Relaxed structures: InAl5PAs5

In InAl5PAs5, one In atom in 4 was replaced by Cd or Sn. All runs used one cell of 48 atoms, in which the atoms and the lattice relaxed.

InAl5PAs5 (P3m1), relaxed in HSE06:
{"group": "P3m1", "cell": {"a": 4.031, "c": 19.924}, "sites": [["Al", "1a", 0, 0, 0.1655], ["Al", "1a", 0, 0, 0.8355], ["Al", "1c", "2/3", "1/3", 0.0005], ["Al", "1c", "2/3", "1/3", 0.3306], ["Al", "1c", "2/3", "1/3", 0.6709], ["As", "1a", 0, 0, 0.0415], ["As", "1a", 0, 0, 0.7116], ["As", "1c", "2/3", "1/3", 0.2065], ["As", "1c", "2/3", "1/3", 0.5478], ["As", "1c", "2/3", "1/3", 0.8766], ["In", "1a", 0, 0, 0.4947], ["P", "1a", 0, 0, 0.3663]]}

InAl5PAs5 (P3m1), relaxed in r2SCANh:
{"group": "P3m1", "cell": {"a": 4.021, "c": 19.896}, "sites": [["Al", "1a", 0, 0, 0.1653], ["Al", "1a", 0, 0, 0.8355], ["Al", "1c", "2/3", "1/3", 0.0004], ["Al", "1c", "2/3", "1/3", 0.3304], ["Al", "1c", "2/3", "1/3", 0.6709], ["As", "1a", 0, 0, 0.0415], ["As", "1a", 0, 0, 0.7117], ["As", "1c", "2/3", "1/3", 0.2065], ["As", "1c", "2/3", "1/3", 0.5481], ["As", "1c", "2/3", "1/3", 0.8766], ["In", "1a", 0, 0, 0.4947], ["P", "1a", 0, 0, 0.3664]]}

Cd substituting for In in InAl5PAs5 (P3m1), 1 in 4, spin-polarized, relaxed in r2SCAN:
{"group": "P3m1", "cell": {"a": 8.025, "c": 20.023}, "sites": [["Al", "1a", 0, 0, 0.1641], ["Al", "1a", 0, 0, 0.8345], ["Al", "1b", "1/3", "2/3", 0.3286], ["Al", "1b", "1/3", "2/3", 0.6693], ["Al", "1b", "1/3", "2/3", 0.9996], ["Al", "3d", 0.0002, 0.5001, 0.1638], ["Al", "3d", 0.0003, 0.5002, 0.8352], ["Al", "3d", 0.3322, 0.1661, 0.6709], ["Al", "3d", 0.3331, 0.1665, 0.9994], ["Al", "3d", 0.3343, 0.1671, 0.3283], ["As", "1a", 0, 0, 0.2874], ["As", "1a", 0, 0, 0.958], ["As", "1b", "1/3", "2/3", 0.1227], ["As", "1b", "1/3", "2/3", 0.4515], ["As", "1b", "1/3", "2/3", 0.7931], ["As", "3d", 0.0003, 0.5001, 0.9584], ["As", "3d", 0.0005, 0.5002, 0.2871], ["As", "3d", 0.3266, 0.1633, 0.4503], ["As", "3d", 0.3333, 0.1666, 0.1227], ["As", "3d", 0.3346, 0.1673, 0.7942], ["Cd", "1a", 0, 0, 0.5134], ["In", "3d", 0.5018, 0.0036, 0.5055], ["P", "1a", 0, 0, 0.6378], ["P", "3d", 0.5004, 0.0008, 0.6335]]}

Cd substituting for In in InAl5PAs5 (P3m1), 1 in 4, spin-polarized, relaxed in PBEsol:
{"group": "P3m1", "cell": {"a": 8.014, "c": 19.978}, "sites": [["Al", "1a", 0, 0, 0.1641], ["Al", "1a", 0, 0, 0.834], ["Al", "1b", "1/3", "2/3", 0.3291], ["Al", "1b", "1/3", "2/3", 0.6686], ["Al", "1b", "1/3", "2/3", 0.9996], ["Al", "3d", 0.0001, 0.5001, 0.1639], ["Al", "3d", 0.0005, 0.5003, 0.835], ["Al", "3d", 0.3326, 0.1663, 0.6704], ["Al", "3d", 0.333, 0.1665, 0.9992], ["Al", "3d", 0.3342, 0.1671, 0.3286], ["As", "1a", 0, 0, 0.2875], ["As", "1a", 0, 0, 0.9577], ["As", "1b", "1/3", "2/3", 0.1229], ["As", "1b", "1/3", "2/3", 0.4522], ["As", "1b", "1/3", "2/3", 0.7925], ["As", "3d", 0.0004, 0.5002, 0.9583], ["As", "3d", 0.0005, 0.5002, 0.2874], ["As", "3d", 0.3239, 0.162, 0.451], ["As", "3d", 0.3333, 0.1666, 0.1227], ["As", "3d", 0.3348, 0.1674, 0.7938], ["Cd", "1a", 0, 0, 0.5144], ["In", "3d", 0.5024, 0.0047, 0.5055], ["P", "1a", 0, 0, 0.638], ["P", "3d", 0.5005, 0.0009, 0.6332]]}

Sn substituting for In in InAl5PAs5 (P3m1), 1 in 4, spin-polarized, relaxed in r2SCAN:
{"group": "P3m1", "cell": {"a": 8.05, "c": 20.029}, "sites": [["Al", "1a", 0, 0, 0.1644], ["Al", "1a", 0, 0, 0.8343], ["Al", "1b", "1/3", "2/3", 0.3278], ["Al", "1b", "1/3", "2/3", 0.6708], ["Al", "1b", "1/3", "2/3", 0.9995], ["Al", "3d", 0.0007, 0.5004, 0.1635], ["Al", "3d", 0.3327, 0.1664, 0.9996], ["Al", "3d", 0.3334, 0.1667, 0.6717], ["Al", "3d", 0.3358, 0.1679, 0.327], ["Al", "3d", 0.5001, 0.0002, 0.8358], ["As", "1a", 0, 0, 0.2881], ["As", "1a", 0, 0, 0.958], ["As", "1b", "1/3", "2/3", 0.1226], ["As", "1b", "1/3", "2/3", 0.451], ["As", "1b", "1/3", "2/3", 0.7942], ["As", "3d", 0, 0.5, 0.9588], ["As", "3d", 0.0013, 0.5007, 0.2868], ["As", "3d", 0.3331, 0.1665, 0.123], ["As", "3d", 0.3346, 0.1673, 0.7946], ["As", "3d", 0.3401, 0.17, 0.4496], ["In", "3d", 0.0023, 0.5011, 0.5066], ["P", "1a", 0, 0, 0.6393], ["P", "3d", 0.5001, 0.0002, 0.6345], ["Sn", "1a", 0, 0, 0.504]]}

Sn substituting for In in InAl5PAs5 (P3m1), 1 in 4, spin-polarized, relaxed in PBEsol:
{"group": "P3m1", "cell": {"a": 8.044, "c": 19.956}, "sites": [["Al", "1a", 0, 0, 0.1647], ["Al", "1a", 0, 0, 0.834], ["Al", "1b", "1/3", "2/3", 0.3277], ["Al", "1b", "1/3", "2/3", 0.6709], ["Al", "1b", "1/3", "2/3", 0.9991], ["Al", "3d", 0.0007, 0.5004, 0.1636], ["Al", "3d", 0.3328, 0.1664, 0.9995], ["Al", "3d", 0.3333, 0.1666, 0.6706], ["Al", "3d", 0.3356, 0.1678, 0.3275], ["Al", "3d", 0.5002, 0.0004, 0.8351], ["As", "1a", 0, 0, 0.2888], ["As", "1a", 0, 0, 0.9579], ["As", "1b", "1/3", "2/3", 0.1227], ["As", "1b", "1/3", "2/3", 0.4511], ["As", "1b", "1/3", "2/3", 0.7942], ["As", "3d", 0.0011, 0.5005, 0.2873], ["As", "3d", 0.333, 0.1665, 0.1233], ["As", "3d", 0.3338, 0.1669, 0.7938], ["As", "3d", 0.3418, 0.1709, 0.4508], ["As", "3d", 0.5001, 0.0003, 0.9585], ["In", "3d", 0.004, 0.502, 0.5076], ["P", "1a", 0, 0, 0.6361], ["P", "3d", 0.0004, 0.5002, 0.6349], ["Sn", "1a", 0, 0, 0.5033]]}
